RbVI2O8 (P-1)

The starting structure is Materials Project mp-556847.

VASP relaxed the atoms and the lattice in PBE+U, with PBE PAW potentials (O, V_pv, Rb_sv, I), a 520 eV cutoff, Gaussian smearing of 0.05 eV, U = 3.25 eV on V d and 4×3×3 k-points along the computed cell's own vectors. r2SCAN was run once at that geometry, with no U, from the same starting spins. The spins are collinear and spin–orbit coupling is left out, so no moment has an orbital part. An atom's moment is the part within a sphere round it, so the atoms' moments needn't add up to the cell's.

Computing times, on virtual CPUs of a shared Intel Xeon server
Method | k-points | Work | Runs | Total CPU time
PBE+U (VASP) | 4×3×3 | 1 cell of 24 atoms, relaxed | 3 | 2 h
r2SCAN (VASP) | 4×3×3 | 1 cell of 24 atoms, fixed geometry | 1 | 92 min
A total includes any relaxation, mostly from another method's geometry, and further runs for band edges, spin states, other properties or references, whose cells and meshes can differ.

The PBE+U formation energy is against the pure elements, each relaxed by the same method but with no U on V. It includes the fitted corrections of Wang et al. (2021) that the Materials Project uses: −0.687 eV for each O and −1.700 eV for each V. In a test on known compounds, such values lay typically 0.05 eV per atom from measured enthalpies, and over 0.18 in one case of ten. It doesn't show whether the crystal is stable against other compounds.

Property | Method and value
Net spin moment of the 24-atom cell | PBE+U gives 0.00 μB, r2SCAN gives 0.01 μB
Formation energy | PBE+U gives −1.483 eV/atom
Volume | PBE+U gives 17.63 Å³ per atom

In PBE+U the state given has no atom with a moment of 0.1 μB or more, and a gap at the computed k-points. Its spins started with sizes of 3 μB on V. The crystal was first relaxed from a start with parallel spins, and one other pattern of signs was then tried at that geometry. That ended with much the same moments as the first. An order that wasn't tried may lie lower. The relaxation kept the symmetry of the atoms and their starting spins. Any distortions of under 0.02 Å were then averaged out.

The crystal is triclinic (P-1). Its 24-atom cell in JSON:
{"lattice_angstrom": [[5.3674, 0.0194, -0.0103], [-0.1577, 8.2359, -0.0597], [-0.2346, -3.4259, 9.5956]], "species": ["O", "O", "O", "O", "O", "O", "O", "O", "O", "O", "O", "O", "O", "O", "O", "O", "V", "V", "Rb", "Rb", "I", "I", "I", "I"], "fractional": [[0.3499, 0.7449, 0.6873], [0.3615, 0.0266, 0.3906], [0.0555, 0.3429, 0.5494], [0.2234, 0.1735, 0.0907], [0.5305, 0.4644, 0.1634], [0.4507, 0.6712, 0.401], [0.0166, 0.4942, 0.1746], [0.6385, 0.9734, 0.6094], [0.7766, 0.8265, 0.9093], [0.5493, 0.3288, 0.599], [0.8059, 0.8199, 0.2705], [0.4695, 0.5356, 0.8366], [0.9834, 0.5058, 0.8254], [0.9445, 0.6571, 0.4506], [0.6501, 0.2551, 0.3127], [0.1941, 0.1801, 0.7295], [0.7777, 0.6367, 0.3045], [0.2223, 0.3633, 0.6955], [0.2489, 0.8096, 0.0848], [0.7511, 0.1904, 0.9152], [0.6609, 0.1455, 0.4428], [0.7306, 0.6274, 0.7647], [0.2694, 0.3726, 0.2353], [0.3391, 0.8545, 0.5572]]}

Spin moments in μB, in the same order of atoms:
PBE+U: 0.00 0.00 0.00 0.00 0.00 0.00 0.00 0.00 0.00 0.00 0.00 0.00 0.00 0.00 0.00 0.00 0.00 0.00 0.00 0.00 0.00 0.00 0.00 0.00
r2SCAN: 0.00 0.00 0.00 0.00 0.00 0.00 0.00 0.00 0.00 0.00 0.00 0.00 0.00 0.00 0.00 0.00 0.00 0.00 0.00 0.00 0.00 0.00 0.00 0.00